Monoclinic Ti2SnMoS8 from first principles

The starting structure is that of SnS2 (Fd-3m), with 1/2 of the Sn replaced by Ti and 1/4 of the Sn replaced by Mo in one ordered arrangement.

Method
We optimised the atoms and lattice with plane-wave PBEsol in VASP, keeping the symmetry. For comparison we relaxed it with the machine-learned potential PET-MAD-S 1.6.

Computing times, on virtual CPUs of a shared server
Method | k-points | One run
PBEsol (VASP) | 6×6×5 | 3.7 min on 4 CPUs
r2SCAN (VASP) | 6×6×5 | 5 min on 8 CPUs
PET-MAD-S 1.6 | n/a | under 1 s on 1 CPU
One run is the wall time to compute the 12-atom cell from scratch, at fixed geometry with those k-points, plus any analysis of its bands, orbitals and charges, which differs between methods.

The density of states is a broadened average over interpolated bands, and can be 20% or more from the value at the Fermi level itself. The formation energy's elemental references include the S8 molecule. The k-mesh alone can make changes of about 3% in the density of states, so its trend here is hardly resolved.

Structure
Monoclinic, C2/m (No. 12), with a = 11.403 Å, b = 6.747 Å, c = 7.305 Å, β = 122.1°
S 8j (0.0001, 0.251, 0.732), 4i (0.2484, 0, 0.734), 4i (0.2675, 0, 0.281)
Ti 4f (1/4, 1/4, 1/2)
Mo 2c (0, 0, 1/2)
Sn 2a (0, 0, 0)

Stability
At 0 K, PET-MAD-S 1.6 finds no imaginary vibration in a supercell of 48 atoms.

Properties
Formation energy (eV/atom): PBEsol gives −0.894, PET-MAD-S 1.6 gives −1.022
Volume per atom (Å³): PBEsol gives 19.83, PET-MAD-S 1.6 gives 20.74
Bulk modulus (GPa): PET-MAD-S 1.6 gives 37
Density of states within 0.4 eV of E_F (states/eV per atom): PBEsol gives 0.41

It has no band gap in PBEsol, and the states at the Fermi level are mainly Mo d and S p. The tight-binding model GFN1-xTB disagrees on the density of states within 0.4 eV of E_F, giving 0.60 states/eV per atom.